Relaxed structures: Ti5RuFe4

In Ti5RuFe4, one Ti atom in 20 (site 1 of 3) was replaced by Nb or Hf. All runs used one cell of 40 atoms, in which the atoms and the lattice relaxed.

Ti5RuFe4 (P4/mmm), relaxed in r2SCAN+rVV10:
{"group": "P4/mmm", "cell": {"a": 2.961, "c": 14.78}, "sites": [["Fe", "2h", 0.5, 0.5, 0.0987], ["Fe", "2h", 0.5, 0.5, 0.2961], ["Ru", "1d", 0.5, 0.5, 0.5], ["Ti", "1a", 0, 0, 0], ["Ti", "2g", 0, 0, 0.1972], ["Ti", "2g", 0, 0, 0.3948]]}

Ti5RuFe4 (P4/mmm), relaxed in HSE06:
{"group": "P4/mmm", "cell": {"a": 2.962, "c": 14.792}, "sites": [["Fe", "2h", 0.5, 0.5, 0.0988], ["Fe", "2h", 0.5, 0.5, 0.2963], ["Ru", "1d", 0.5, 0.5, 0.5], ["Ti", "1a", 0, 0, 0], ["Ti", "2g", 0, 0, 0.1974], ["Ti", "2g", 0, 0, 0.395]]}

Nb substituting for Ti (site 1 of 3) in Ti5RuFe4 (P4/mmm), 1 in 20, relaxed in r2SCAN:
{"group": "I4/mmm", "cell": {"a": 5.946, "c": 29.695}, "sites": [["Fe", "16m", 0.2491, 0.2491, 0.4503], ["Fe", "16m", 0.25, 0.25, 0.3518], ["Nb", "2a", 0, 0, 0], ["Ru", "8f", 0.25, 0.25, 0.25], ["Ti", "2b", 0, 0, 0.5], ["Ti", "4c", 0, 0.5, 0], ["Ti", "4e", 0, 0, 0.0998], ["Ti", "4e", 0, 0, 0.1977], ["Ti", "4e", 0, 0, 0.3024], ["Ti", "4e", 0, 0, 0.401], ["Ti", "8g", 0, 0.5, 0.099], ["Ti", "8g", 0, 0.5, 0.1976]]}

Nb substituting for Ti (site 1 of 3) in Ti5RuFe4 (P4/mmm), 1 in 20, relaxed in PBEsol:
{"group": "I4/mmm", "cell": {"a": 5.905, "c": 29.468}, "sites": [["Fe", "16m", 0.2489, 0.2489, 0.4503], ["Fe", "16m", 0.25, 0.25, 0.3519], ["Nb", "2a", 0, 0, 0], ["Ru", "8f", 0.25, 0.25, 0.25], ["Ti", "2b", 0, 0, 0.5], ["Ti", "4c", 0, 0.5, 0], ["Ti", "4e", 0, 0, 0.0996], ["Ti", "4e", 0, 0, 0.1976], ["Ti", "4e", 0, 0, 0.3026], ["Ti", "4e", 0, 0, 0.4011], ["Ti", "8g", 0, 0.5, 0.0989], ["Ti", "8g", 0, 0.5, 0.1974]]}

Nb substituting for Ti (site 1 of 3) in Ti5RuFe4 (P4/mmm), 1 in 20, relaxed in r2SCAN+rVV10:
{"group": "I4/mmm", "cell": {"a": 5.93, "c": 29.616}, "sites": [["Fe", "16m", 0.2491, 0.2491, 0.4503], ["Fe", "16m", 0.25, 0.25, 0.3518], ["Nb", "2a", 0, 0, 0], ["Ru", "8f", 0.25, 0.25, 0.25], ["Ti", "2b", 0, 0, 0.5], ["Ti", "4c", 0, 0.5, 0], ["Ti", "4e", 0, 0, 0.0997], ["Ti", "4e", 0, 0, 0.1977], ["Ti", "4e", 0, 0, 0.3024], ["Ti", "4e", 0, 0, 0.401], ["Ti", "8g", 0, 0.5, 0.099], ["Ti", "8g", 0, 0.5, 0.1976]]}

Nb substituting for Ti (site 1 of 3) in Ti5RuFe4 (P4/mmm), 1 in 20, relaxed in HSE06:
{"group": "I4/mmm", "cell": {"a": 5.935, "c": 29.629}, "sites": [["Fe", "16m", 0.2493, 0.2493, 0.4503], ["Fe", "16m", 0.2499, 0.2499, 0.1483], ["Nb", "2a", 0, 0, 0], ["Ru", "8f", 0.25, 0.25, 0.25], ["Ti", "2b", 0, 0, 0.5], ["Ti", "4c", 0, 0.5, 0], ["Ti", "4e", 0, 0, 0.0999], ["Ti", "4e", 0, 0, 0.1978], ["Ti", "4e", 0, 0, 0.3024], ["Ti", "4e", 0, 0, 0.401], ["Ti", "8g", 0, 0.5, 0.0991], ["Ti", "8g", 0, 0.5, 0.1977]]}

Hf substituting for Ti (site 1 of 3) in Ti5RuFe4 (P4/mmm), 1 in 20, relaxed in r2SCAN:
{"group": "I4/mmm", "cell": {"a": 5.956, "c": 29.735}, "sites": [["Fe", "16m", 0.2463, 0.2463, 0.4496], ["Fe", "16m", 0.2499, 0.2499, 0.1486], ["Hf", "2a", 0, 0, 0], ["Ru", "8f", 0.25, 0.25, 0.25], ["Ti", "2b", 0, 0, 0.5], ["Ti", "4c", 0, 0.5, 0], ["Ti", "4e", 0, 0, 0.1001], ["Ti", "4e", 0, 0, 0.1979], ["Ti", "4e", 0, 0, 0.3024], ["Ti", "4e", 0, 0, 0.4009], ["Ti", "8g", 0, 0.5, 0.0991], ["Ti", "8g", 0, 0.5, 0.1977]]}

Hf substituting for Ti (site 1 of 3) in Ti5RuFe4 (P4/mmm), 1 in 20, relaxed in PBEsol:
{"group": "I4/mmm", "cell": {"a": 5.914, "c": 29.517}, "sites": [["Fe", "16m", 0.246, 0.246, 0.4495], ["Fe", "16m", 0.2498, 0.2498, 0.1485], ["Hf", "2a", 0, 0, 0], ["Ru", "8f", 0.25, 0.25, 0.25], ["Ti", "2b", 0, 0, 0.5], ["Ti", "4c", 0, 0.5, 0], ["Ti", "4e", 0, 0, 0.1001], ["Ti", "4e", 0, 0, 0.1978], ["Ti", "4e", 0, 0, 0.3025], ["Ti", "4e", 0, 0, 0.401], ["Ti", "8g", 0, 0.5, 0.0991], ["Ti", "8g", 0, 0.5, 0.1975]]}

Hf substituting for Ti (site 1 of 3) in Ti5RuFe4 (P4/mmm), 1 in 20, relaxed in r2SCAN+rVV10:
{"group": "I4/mmm", "cell": {"a": 5.94, "c": 29.657}, "sites": [["Fe", "16m", 0.2463, 0.2463, 0.4496], ["Fe", "16m", 0.2499, 0.2499, 0.1486], ["Hf", "2a", 0, 0, 0], ["Ru", "8f", 0.25, 0.25, 0.25], ["Ti", "2b", 0, 0, 0.5], ["Ti", "4c", 0, 0.5, 0], ["Ti", "4e", 0, 0, 0.1], ["Ti", "4e", 0, 0, 0.1979], ["Ti", "4e", 0, 0, 0.3024], ["Ti", "4e", 0, 0, 0.4009], ["Ti", "8g", 0, 0.5, 0.0991], ["Ti", "8g", 0, 0.5, 0.1976]]}

Hf substituting for Ti (site 1 of 3) in Ti5RuFe4 (P4/mmm), 1 in 20, relaxed in HSE06:
{"group": "I4/mmm", "cell": {"a": 5.946, "c": 29.686}, "sites": [["Fe", "16m", 0.2462, 0.2462, 0.4495], ["Fe", "16m", 0.2499, 0.2499, 0.1487], ["Hf", "2a", 0, 0, 0], ["Ru", "8f", 0.25, 0.25, 0.25], ["Ti", "2b", 0, 0, 0.5], ["Ti", "4c", 0, 0.5, 0], ["Ti", "4e", 0, 0, 0.1002], ["Ti", "4e", 0, 0, 0.198], ["Ti", "4e", 0, 0, 0.3023], ["Ti", "4e", 0, 0, 0.4007], ["Ti", "8g", 0, 0.5, 0.0992], ["Ti", "8g", 0, 0.5, 0.1977]]}
